Relaxed structures: LaSc3

In LaSc3, every Sc atom was replaced by Ti, Zr or Hf. Each began in the structure of LaSc3, and the atoms and the lattice relaxed within its symmetry.

LaSc3 (Cmmm), relaxed in BEEF-vdW (VASP):
{"group": "Cmmm", "cell": {"a": 6.799, "b": 9.233, "c": 3.451}, "sites": [["La", "2a", 0, 0, 0], ["Sc", "2b", 0, 0.5, 0], ["Sc", "4f", 0.25, 0.25, 0.5]]}

LaSc3 (Cmmm), relaxed in r2SCAN (our DFT code):
{"group": "Cmmm", "cell": {"a": 6.828, "b": 9.202, "c": 3.459}, "sites": [["La", "2a", 0, 0, 0], ["Sc", "2b", 0, 0.5, 0], ["Sc", "4f", 0.25, 0.25, 0.5]]}

LaSc3 (Cmmm), relaxed in HSE06 (our DFT code):
{"group": "Cmmm", "cell": {"a": 6.944, "b": 9.11, "c": 3.528}, "sites": [["La", "2a", 0, 0, 0], ["Sc", "2b", 0, 0.5, 0], ["Sc", "4f", 0.25, 0.25, 0.5]]}

LaTi3 (Cmmm), relaxed in BEEF-vdW (VASP):
{"group": "Cmmm", "cell": {"a": 6.269, "b": 7.261, "c": 3.61}, "sites": [["La", "2a", 0, 0, 0], ["Ti", "2b", 0, 0.5, 0], ["Ti", "4f", 0.25, 0.25, 0.5]]}

LaTi3 (Cmmm), relaxed in HSE06 (our DFT code) (doubtful: it relaxed to a cell whose proportions differ from the given one's by over 8%):
{"group": "Cmmm", "cell": {"a": 6.212, "b": 7.053, "c": 3.735}, "sites": [["La", "2a", 0, 0, 0], ["Ti", "2b", 0, 0.5, 0], ["Ti", "4f", 0.25, 0.25, 0.5]]}

LaZr3 (Cmmm), relaxed in BEEF-vdW (VASP):
{"group": "Cmmm", "cell": {"a": 6.525, "b": 9.589, "c": 3.281}, "sites": [["La", "2a", 0, 0, 0], ["Zr", "2b", 0, 0.5, 0], ["Zr", "4f", 0.25, 0.25, 0.5]]}

LaZr3 (Cmmm), relaxed in r2SCAN (our DFT code):
{"group": "Cmmm", "cell": {"a": 6.478, "b": 9.624, "c": 3.263}, "sites": [["La", "2a", 0, 0, 0], ["Zr", "2b", 0, 0.5, 0], ["Zr", "4f", 0.25, 0.25, 0.5]]}

LaZr3 (Cmmm), relaxed in HSE06 (our DFT code):
{"group": "Cmmm", "cell": {"a": 6.528, "b": 9.565, "c": 3.281}, "sites": [["La", "2a", 0, 0, 0], ["Zr", "2b", 0, 0.5, 0], ["Zr", "4f", 0.25, 0.25, 0.5]]}

LaHf3 (Cmmm), relaxed in PBEsol (our DFT code):
{"group": "Cmmm", "cell": {"a": 6.383, "b": 9.21, "c": 3.212}, "sites": [["Hf", "2b", 0, 0.5, 0], ["Hf", "4f", 0.25, 0.25, 0.5], ["La", "2a", 0, 0, 0]]}

LaHf3 (Cmmm), relaxed in BEEF-vdW (VASP):
{"group": "Cmmm", "cell": {"a": 6.504, "b": 9.391, "c": 3.268}, "sites": [["Hf", "2b", 0, 0.5, 0], ["Hf", "4f", 0.25, 0.25, 0.5], ["La", "2a", 0, 0, 0]]}

LaHf3 (Cmmm), relaxed in HSE06 (our DFT code):
{"group": "Cmmm", "cell": {"a": 6.526, "b": 9.415, "c": 3.291}, "sites": [["Hf", "2b", 0, 0.5, 0], ["Hf", "4f", 0.25, 0.25, 0.5], ["La", "2a", 0, 0, 0]]}

LaTi3 (Cmmm), held on the lattice of LaSc3, spin-polarized, relaxed in PBEsol (our DFT code):
{"group": "Cmmm", "cell": {"a": 6.656, "b": 9.111, "c": 3.375}, "sites": [["La", "2a", 0, 0, 0], ["Ti", "2b", 0, 0.5, 0], ["Ti", "4f", 0.25, 0.25, 0.5]]}

LaTi3 (Cmmm), held on the lattice of LaSc3, spin-polarized, relaxed in HSE06 (our DFT code) (doubtful):
{"group": "Cmmm", "cell": {"a": 6.944, "b": 9.11, "c": 3.528}, "sites": [["La", "2a", 0, 0, 0], ["Ti", "2b", 0, 0.5, 0], ["Ti", "4f", 0.25, 0.25, 0.5]]}
